MgHg2ZnS4 (R3m)

This crystal was built from CdHg2ZnS4 (R3m; itself made from ZnS by substitution) by replacing Cd by Mg.

We optimised the atoms and lattice with plane-wave r2SCAN in our DFT code, keeping the symmetry. We then ran the hybrid HSE06 (our DFT code) on the result.

Computing times, on virtual CPUs of a shared AMD EPYC server
Method | k-points | One run
r2SCAN (our DFT code) | 7×7×7 | 94 s on 1 CPU
SCAN+rVV10 (VASP) | 7×7×7 | not given
r2SCAN+rVV10 (our DFT code) | 7×7×7 | 52 s on 1 CPU
HSE06 (our DFT code) | 4×4×4 | 70 s on 2 CPUs
HISS+SOC (our DFT code) | 4×4×4 | 4.6 min on 6 CPUs
One run is the wall time to compute the 8-atom cell from scratch, at fixed geometry with those k-points, plus any analysis of its bands, orbitals and charges, which differs between methods.

Spin-orbit coupling is left out of the properties listed below, though the crystal holds Hg. The formation energy's elemental references include the S8 molecule. For the thermal conductivity, force constants were fitted to randomly displaced supercells, with k-meshes of their own, for the phonons' Boltzmann equation with three-phonon, four-phonon and isotope scattering. The crystal is perfect, ordered and at its 0 K volume, and conduction and scattering by electrons are left out. With r2SCAN or PBEsol, half of about 90 measured crystals came within a fifth and nine in ten within a factor of 2, not counting the softest and most anharmonic, for which no value is given. Heat that tunnels between modes is added, by Wigner's formula. A random alloy can conduct several times less than an ordered one, and tens of times less if its masses differ widely. A learned potential lacks long-range dipole forces, and is typically 10 to 25% from DFT.

Method | Band gap (eV) | Formation energy (eV/atom) | Volume per atom (Å³) | Mean lattice thermal conductivity at 300 K (W/(m K))
r2SCAN | 0.97 | −0.752 | 23.46 | 2.15
HSE06 | 1.56 | n/a | n/a | n/a

In r2SCAN the gap is direct; the valence edge is mainly S p; the conduction edge is mainly Hg s and S s. With a new fit of force constants to other supercells, with denser k-meshes, and a denser mesh of phonons, r2SCAN gives a mean lattice thermal conductivity at 300 K of 2.37 W/(m K). VdW-DF-cx in the program Quantum ESPRESSO disagrees on the band gap, giving 0.52 eV. PBEsol in our DFT code disagrees on the band gap, giving 0.54 eV.

At 0 K, r2SCAN finds no imaginary vibration at the zone centre.

Trigonal, R3m (No. 160, hexagonal axes), with a = 4.040 Å, c = 39.824 Å
S 3a (0, 0, 0.9335), 3a (0, 0, 0.1921), 3a (0, 0, 0.4365), 3a (0, 0, 0.6895)
Zn 3a (0, 0, 0.2504)
Mg 3a (0, 0, 0.7507)
Hg 3a (0, 0, 0.9972), 3a (0, 0, 0.5002)